Crystal record: MgPd4Au4 (I4/mmm)

The starting structure is a calculated one from the Alexandria database (agm006031529).

The geometry is from r2SCAN (VASP, 500 eV cutoff) under symmetry constraints. Values from PBEsol (VASP) and the machine-learned potential PET-OMat-S follow a separate relaxation.

Computing times, on virtual CPUs of a shared Intel Xeon server
Method | k-points | One run
r2SCAN (VASP) | 9×9×9 | not given
r2SCAN (GPAW) | 9×9×9 | 9 min on 8 CPUs
PBEsol (VASP) | 9×9×9 | not given
SCAN (VASP) | 9×9×9 | not given
PET-OMat-S | n/a | under 1 s on 1 CPU
One run is the wall time to compute the 9-atom cell from scratch, at fixed geometry with those k-points, plus any analysis of its bands, orbitals and charges, which differs between methods.

The density of states is a broadened average over interpolated bands, and can be 20% or more from the value at the Fermi level itself.

data_MgPd4Au4
_symmetry_space_group_name_H-M 'I4/mmm'
_symmetry_Int_Tables_number 139
_cell_length_a 8.44
_cell_length_b 8.44
_cell_length_c 4.082
_cell_angle_alpha 90
_cell_angle_beta 90
_cell_angle_gamma 90
loop_
_atom_site_label
_atom_site_fract_x
_atom_site_fract_y
_atom_site_fract_z
Mg1 0 0 0
Pd1 0 0.3334 0
Au1 0.3335 0.3335 0

Formation energy (eV/atom): r2SCAN gives −0.306, PBEsol gives −0.293, PET-OMat-S gives −0.309
Volume per atom (Å³): r2SCAN gives 16.16, PBEsol gives 15.71, PET-OMat-S gives 16.55
Bulk modulus (GPa): PET-OMat-S gives 137
Density of states at E_F (states/eV per atom): r2SCAN gives 0.38, PBEsol gives 0.44

It has no band gap in r2SCAN, and the states at the Fermi level are mainly Pd d.

At 0 K, PET-OMat-S finds no imaginary vibration in a supercell of 72 atoms.